Relaxed structures: Pd5Sn7

A uniaxial stress strained Pd5Sn7 along [100]. Positive strain is tensile. The atoms and the rest of the lattice relaxed, so that the only stress is the imposed one.

Pd5Sn7 (I4mm), -1.5% uniaxial strain along [100], relaxed in r2SCAN:
{"group": "Imm2", "cell": {"a": 8.613, "b": 8.794, "c": 6.652}, "sites": [["Pd", "2a", 0, 0, 0.0071], ["Pd", "4c", 0.2437, 0, 0.6584], ["Pd", "4d", 0, 0.2452, 0.6582], ["Sn", "2a", 0, 0, 0.393], ["Sn", "2b", 0, 0.5, 0.401], ["Sn", "2b", 0, 0.5, 0.8992], ["Sn", "8e", 0.2147, 0.2163, 0.9852]]}

Pd5Sn7 (I4mm), -1.5% uniaxial strain along [100], relaxed in PBEsol:
{"group": "Imm2", "cell": {"a": 8.571, "b": 8.758, "c": 6.568}, "sites": [["Pd", "2a", 0, 0, 0.9963], ["Pd", "4c", 0.2413, 0, 0.6597], ["Pd", "4d", 0, 0.2425, 0.6596], ["Sn", "2a", 0, 0, 0.3875], ["Sn", "2b", 0, 0.5, 0.4], ["Sn", "2b", 0, 0.5, 0.898], ["Sn", "8e", 0.2149, 0.2167, 0.9885]]}

Pd5Sn7 (I4mm), -1.5% uniaxial strain along [100], relaxed in HSE06:
{"group": "Imm2", "cell": {"a": 8.595, "b": 8.777, "c": 6.63}, "sites": [["Pd", "2a", 0, 0, 0.0057], ["Pd", "4c", 0.2433, 0, 0.6581], ["Pd", "4d", 0, 0.2447, 0.6583], ["Sn", "2a", 0, 0, 0.3917], ["Sn", "2b", 0, 0.5, 0.3984], ["Sn", "2b", 0, 0.5, 0.8964], ["Sn", "8e", 0.2143, 0.2159, 0.9873]]}

Pd5Sn7 (I4mm), -3% uniaxial strain along [100], relaxed in r2SCAN:
{"group": "Imm2", "cell": {"a": 8.482, "b": 8.843, "c": 6.692}, "sites": [["Pd", "2a", 0, 0, 0.0095], ["Pd", "4c", 0.2428, 0, 0.6588], ["Pd", "4d", 0, 0.246, 0.6584], ["Sn", "2a", 0, 0, 0.3926], ["Sn", "2b", 0, 0.5, 0.4016], ["Sn", "2b", 0, 0.5, 0.8978], ["Sn", "8e", 0.214, 0.2172, 0.9846]]}

Pd5Sn7 (I4mm), -3% uniaxial strain along [100], relaxed in PBEsol:
{"group": "Imm2", "cell": {"a": 8.441, "b": 8.814, "c": 6.604}, "sites": [["Pd", "2a", 0, 0, 0.9984], ["Pd", "4c", 0.2404, 0, 0.6601], ["Pd", "4d", 0, 0.2432, 0.66], ["Sn", "2a", 0, 0, 0.3871], ["Sn", "2b", 0, 0.5, 0.4009], ["Sn", "2b", 0, 0.5, 0.8968], ["Sn", "8e", 0.2141, 0.2177, 0.9878]]}

Pd5Sn7 (I4mm), -3% uniaxial strain along [100], relaxed in HSE06:
{"group": "Imm2", "cell": {"a": 8.465, "b": 8.829, "c": 6.669}, "sites": [["Pd", "2a", 0, 0, 0.008], ["Pd", "4c", 0.2424, 0, 0.6584], ["Pd", "4d", 0, 0.2455, 0.6587], ["Sn", "2a", 0, 0, 0.3913], ["Sn", "2b", 0, 0.5, 0.3993], ["Sn", "2b", 0, 0.5, 0.8951], ["Sn", "8e", 0.2136, 0.217, 0.9866]]}

Pd5Sn7 (I4mm), -4.5% uniaxial strain along [100], relaxed in r2SCAN:
{"group": "Imm2", "cell": {"a": 8.351, "b": 8.894, "c": 6.739}, "sites": [["Pd", "2a", 0, 0, 0.0123], ["Pd", "4c", 0.2417, 0, 0.6593], ["Pd", "4d", 0, 0.247, 0.6588], ["Sn", "2a", 0, 0, 0.3922], ["Sn", "2b", 0, 0.5, 0.4023], ["Sn", "2b", 0, 0.5, 0.8966], ["Sn", "8e", 0.2132, 0.2182, 0.9837]]}

Pd5Sn7 (I4mm), -4.5% uniaxial strain along [100], relaxed in PBEsol:
{"group": "Imm2", "cell": {"a": 8.31, "b": 8.869, "c": 6.647}, "sites": [["Pd", "2a", 0, 0, 0.0009], ["Pd", "4c", 0.2394, 0, 0.6607], ["Pd", "4d", 0, 0.2441, 0.6605], ["Sn", "2a", 0, 0, 0.3865], ["Sn", "2b", 0, 0.5, 0.4019], ["Sn", "2b", 0, 0.5, 0.8958], ["Sn", "8e", 0.2133, 0.2189, 0.9868]]}

Pd5Sn7 (I4mm), -4.5% uniaxial strain along [100], relaxed in HSE06:
{"group": "Imm2", "cell": {"a": 8.334, "b": 8.881, "c": 6.712}, "sites": [["Pd", "2a", 0, 0, 0.0102], ["Pd", "4c", 0.2413, 0, 0.6588], ["Pd", "4d", 0, 0.2464, 0.6593], ["Sn", "2a", 0, 0, 0.3907], ["Sn", "2b", 0, 0.5, 0.4003], ["Sn", "2b", 0, 0.5, 0.8939], ["Sn", "8e", 0.2128, 0.2181, 0.9857]]}

Pd5Sn7 (I4mm), -4.5% uniaxial strain along [100], other dimensions held, relaxed in r2SCAN:
{"group": "Imm2", "cell": {"a": 8.351, "b": 8.745, "c": 6.616}, "sites": [["Pd", "2a", 0, 0, 0.0059], ["Pd", "4c", 0.2421, 0, 0.6598], ["Pd", "4d", 0, 0.2454, 0.659], ["Sn", "2a", 0, 0, 0.3893], ["Sn", "2b", 0, 0.5, 0.4028], ["Sn", "2b", 0, 0.5, 0.8977], ["Sn", "8e", 0.2141, 0.2182, 0.9853]]}

Pd5Sn7 (I4mm), -4.5% uniaxial strain along [100], other dimensions held, relaxed in PBEsol:
{"group": "Imm2", "cell": {"a": 8.31, "b": 8.702, "c": 6.537}, "sites": [["Pd", "2a", 0, 0, 0.9962], ["Pd", "4c", 0.2404, 0, 0.6603], ["Pd", "4d", 0, 0.243, 0.6602], ["Sn", "2a", 0, 0, 0.3842], ["Sn", "2b", 0, 0.5, 0.4016], ["Sn", "2b", 0, 0.5, 0.8961], ["Sn", "8e", 0.214, 0.2184, 0.9888]]}

Pd5Sn7 (I4mm), -4.5% uniaxial strain along [100], other dimensions held, relaxed in HSE06:
{"group": "Imm2", "cell": {"a": 8.334, "b": 8.726, "c": 6.596}, "sites": [["Pd", "2a", 0, 0, 0.005], ["Pd", "4c", 0.2421, 0, 0.659], ["Pd", "4d", 0, 0.2451, 0.6591], ["Sn", "2a", 0, 0, 0.3884], ["Sn", "2b", 0, 0.5, 0.4006], ["Sn", "2b", 0, 0.5, 0.8948], ["Sn", "8e", 0.2135, 0.2178, 0.9874]]}
